Crystal record: La5FePb3 (P63/mcm)

The starting structure is Materials Project mp-1188583.

Method
VASP relaxed the atoms and the lattice in PBE, with PBE PAW potentials (Fe_pv, La, Pb_d), a 520 eV cutoff, Gaussian smearing of 0.1 eV and 3×3×4 k-points along the computed cell's own vectors. The spins are collinear and spin–orbit coupling is left out, so no moment has an orbital part. An atom's moment is the part within a sphere round it, so the atoms' moments needn't add up to the cell's. In a test, a search of spin orders like the one below ended with antiparallel spins for three in four known antiferromagnets, and with parallel ones for seven in eight ferromagnets.

Computing times, on virtual CPUs of a shared server
Method | k-points | Work | Runs | Total CPU time
PBE (VASP) | 3×3×4 | 1 cell of 18 atoms, relaxed | 4 | 10 h
A total includes any relaxation, mostly from another method's geometry, and further runs for band edges, spin states, other properties or references, whose cells and meshes can differ.

The PBE formation energy is against the pure elements, each relaxed by the same method, and has no fitted corrections. In a test on known compounds, such values lay typically 0.05 eV per atom from measured enthalpies, and over 0.18 in one case of ten. It doesn't show whether the crystal is stable against other compounds.

Results
Net spin moment of the 18-atom cell: PBE gives 0.05 μB
Formation energy: PBE gives −0.410 eV/atom
Volume: PBE gives 31.84 Å³ per atom

In PBE the state given has parallel spins, and no gap or one of under 0.1 eV. Its spins started with sizes of 3 μB on Fe. The crystal was first relaxed from a start with parallel spins, and one other pattern of signs was then tried at that geometry. The first state is the one given. The other had no atom with a moment of 0.1 μB or more, with a net moment of 0.00 μB for this cell, and lay 7 meV per atom of Fe above it. So small a difference leaves the true order open. The relaxation kept the symmetry of the atoms and their starting spins. Any distortions of under 0.02 Å were then averaged out.

Structure
The crystal is hexagonal, P63/mcm (No. 193), with a = 9.801 Å, c = 6.889 Å. These and the sites are of the conventional cell, and the computed one has 18 atoms.

Element | Site | Position | Spin moment in PBE (μB)
Fe | 2b | 0, 0, 0 | −0.43
La | 6g | 0, 0.2282, 3/4 | 0.04
La | 4d | 1/3, 2/3, 0 | 0.08
Pb | 6g | 0, 0.4073, 1/4 | −0.01